Hexagonal CaMg9Fe2 from first principles

CaMg9Fe2 was built from CaMg9Co2 (P6/mmm; itself made from CaCo2Al9 by substitution) by replacing Co by Fe.

How was it computed?
Structure relaxed by PBEsol in the program VASP. Also run on that structure: r2SCAN (VASP). Relaxed separately: the machine-learned potential MACE-MPA-0.

Computing times, on virtual CPUs of a shared server
Method | k-points | One run
PBEsol (VASP) | 4×4×8 | 2.9 min on 2 CPUs
r2SCAN (VASP) | 4×4×8 | 7.9 min on 4 CPUs
MACE-MPA-0 | n/a | under 1 s on 1 CPU
One run is the wall time to compute the 12-atom cell from scratch, at fixed geometry with those k-points, plus any analysis of its bands, orbitals and charges, which differs between methods.

The cell's proportions changed by 35% as it relaxed. A machine-learned potential finds that this structure, once disturbed, distorts and gains at least 29 meV per atom. Bulk CaMg9Fe2 was computed with parallel spins. At its relaxed geometry under PBEsol, one antiparallel start ends about 65 meV per magnetic atom higher, and no other order was tried.

Where are the atoms?
The crystal is hexagonal (P6/mmm). Its primitive cell in POSCAR format:
CaMg9Fe2
1.0
9.5826 0 0
-4.7913 8.2988 0
0 0 3.1588
Mg Ca Fe
9 1 2
Direct
0.5 0 0
0.5 0.5 0
0 0.5 0
0.1929 0.3858 0.5
0.8071 0.1929 0.5
0.3858 0.1929 0.5
0.6142 0.8071 0.5
0.1929 0.8071 0.5
0.8071 0.6142 0.5
0 0 0
0.3333 0.6667 0
0.6667 0.3333 0

What is known of its stability?
At 0 K, MACE-MPA-0 finds it unstable, with imaginary vibration in a supercell of 48 atoms (down to 130i cm⁻¹). In PBEsol it is unstable against its elements.

What does the calculation predict?
Property | Method and value
Formation energy (eV/atom) | PBEsol gives 0.168, MACE-MPA-0 gives 0.151
Spin moment per atom (μB) | PBEsol gives 0.34, r2SCAN gives 0.36
Volume per atom (Å³) | PBEsol gives 20.93, MACE-MPA-0 gives 21.53
Bulk modulus (GPa) | MACE-MPA-0 gives 35

It has no band gap in PBEsol.